Relaxed structures: LaYAg3Zn

Biaxial strain was applied to LaYAg3Zn in the (100) plane. Positive strain is tensile. Indices refer to the conventional cell of the ordered crystal (Cm). The atoms and the rest of the lattice relaxed, so that the only stress is the imposed one.

LaYAg3Zn (Cm), relaxed in PBEsol (GPAW):
{"group": "Cm", "cell": {"a": 10.617, "b": 4.613, "c": 7.025, "beta": 131.14}, "sites": [["Ag", "2a", 0.1935, 0.5, 0.3863], ["Ag", "2a", 0.356, 0, 0.148], ["Ag", "2a", 0.3795, 0, 0.5929], ["La", "2a", 0.0753, 0, 0.5693], ["Y", "2a", 0.494, 0.5, 0.9922], ["Zn", "2a", 0.1997, 0.5, 0.0005]]}

LaYAg3Zn (Cm), -2% biaxial strain in the (100) plane, relaxed in r2SCAN (VASP):
{"group": "Cm", "cell": {"a": 10.777, "b": 4.567, "c": 7.042, "beta": 129.88}, "sites": [["Ag", "2a", 0.1192, 0.5, 0.3997], ["Ag", "2a", 0.1435, 0.5, 0.8571], ["Ag", "2a", 0.3069, 0, 0.6126], ["La", "2a", 0.4286, 0.5, 0.4342], ["Y", "2a", 0.0027, 0, 0.0039], ["Zn", "2a", 0.301, 0, 0.0033]]}

LaYAg3Zn (Cm), -2% biaxial strain in the (100) plane, relaxed in PBEsol (GPAW):
{"group": "Cm", "cell": {"a": 10.624, "b": 4.52, "c": 6.884, "beta": 129.6}, "sites": [["Ag", "2a", 0.1191, 0.5, 0.4011], ["Ag", "2a", 0.1427, 0.5, 0.8549], ["Ag", "2a", 0.3072, 0, 0.6128], ["La", "2a", 0.4271, 0.5, 0.4331], ["Y", "2a", 0.0045, 0, 0.0061], ["Zn", "2a", 0.3013, 0, 0.0028]]}

LaYAg3Zn (Cm), -1% biaxial strain in the (100) plane, relaxed in r2SCAN (VASP):
{"group": "Cm", "cell": {"a": 10.777, "b": 4.613, "c": 7.114, "beta": 130.7}, "sites": [["Ag", "2a", 0.1199, 0.5, 0.4024], ["Ag", "2a", 0.1441, 0.5, 0.856], ["Ag", "2a", 0.3066, 0, 0.6128], ["La", "2a", 0.4276, 0.5, 0.4332], ["Y", "2a", 0.0032, 0, 0.0045], ["Zn", "2a", 0.3006, 0, 0.0018]]}

LaYAg3Zn (Cm), -1% biaxial strain in the (100) plane, relaxed in PBEsol (GPAW):
{"group": "Cm", "cell": {"a": 10.62, "b": 4.566, "c": 6.954, "beta": 130.37}, "sites": [["Ag", "2a", 0.1931, 0.5, 0.3868], ["Ag", "2a", 0.3566, 0, 0.1464], ["Ag", "2a", 0.3803, 0, 0.5961], ["La", "2a", 0.074, 0, 0.5679], ["Y", "2a", 0.4948, 0.5, 0.9931], ["Zn", "2a", 0.1992, 0.5, 0.9989]]}

LaYAg3Zn (Cm), +1% biaxial strain in the (100) plane, relaxed in r2SCAN (VASP):
{"group": "Cm", "cell": {"a": 10.777, "b": 4.707, "c": 7.258, "beta": 132.22}, "sites": [["Ag", "2a", 0.1216, 0.5, 0.4078], ["Ag", "2a", 0.1452, 0.5, 0.8533], ["Ag", "2a", 0.3057, 0, 0.6134], ["La", "2a", 0.4257, 0.5, 0.4311], ["Y", "2a", 0.0042, 0, 0.0057], ["Zn", "2a", 0.2995, 0, 0.9995]]}

LaYAg3Zn (Cm), +1% biaxial strain in the (100) plane, relaxed in PBEsol (GPAW):
{"group": "Cm", "cell": {"a": 10.615, "b": 4.658, "c": 7.094, "beta": 131.86}, "sites": [["Ag", "2a", 0.194, 0.5, 0.3858], ["Ag", "2a", 0.3554, 0, 0.1498], ["Ag", "2a", 0.3787, 0, 0.5898], ["La", "2a", 0.0766, 0, 0.5706], ["Y", "2a", 0.4933, 0.5, 0.9914], ["Zn", "2a", 0.2001, 0.5, 0.0019]]}

LaYAg3Zn (Cm), +2% biaxial strain in the (100) plane, relaxed in r2SCAN (VASP):
{"group": "Cm", "cell": {"a": 10.758, "b": 4.753, "c": 7.33, "beta": 132.82}, "sites": [["Ag", "2a", 0.1227, 0.5, 0.8346], ["Ag", "2a", 0.1457, 0.5, 0.4397], ["Ag", "2a", 0.3052, 0, 0.9967], ["La", "2a", 0.4247, 0.5, 0.4196], ["Y", "2a", 0.0046, 0, 0.0032], ["Zn", "2a", 0.2991, 0, 0.5995]]}

LaYAg3Zn (Cm), +2% biaxial strain in the (100) plane, relaxed in PBEsol (GPAW):
{"group": "Cm", "cell": {"a": 10.588, "b": 4.705, "c": 7.165, "beta": 132.42}, "sites": [["Ag", "2a", 0.1944, 0.5, 0.0037], ["Ag", "2a", 0.3549, 0, 0.5582], ["Ag", "2a", 0.3776, 0, 0.1685], ["La", "2a", 0.0777, 0, 0.5836], ["Y", "2a", 0.4927, 0.5, 0.9946], ["Zn", "2a", 0.2006, 0.5, 0.3982]]}

LaYAg3Zn (Cm), +2% biaxial strain in the (100) plane, other dimensions held, relaxed in r2SCAN (VASP):
{"group": "Cm", "cell": {"a": 10.868, "b": 4.753, "c": 7.329, "beta": 132.04}, "sites": [["Ag", "2a", 0.1949, 0.5, 0.3893], ["Ag", "2a", 0.3544, 0, 0.1427], ["Ag", "2a", 0.3783, 0, 0.5951], ["La", "2a", 0.0711, 0, 0.5658], ["Y", "2a", 0.4987, 0.5, 0.9973], ["Zn", "2a", 0.2006, 0.5, 0.999]]}

LaYAg3Zn (Cm), +2% biaxial strain in the (100) plane, other dimensions held, relaxed in PBEsol (GPAW):
{"group": "Cm", "cell": {"a": 10.71, "b": 4.705, "c": 7.164, "beta": 131.68}, "sites": [["Ag", "2a", 0.1215, 0.5, 0.4089], ["Ag", "2a", 0.1448, 0.5, 0.8523], ["Ag", "2a", 0.3056, 0, 0.6128], ["La", "2a", 0.4254, 0.5, 0.4313], ["Y", "2a", 0.0048, 0, 0.0066], ["Zn", "2a", 0.2999, 0, 0.999]]}
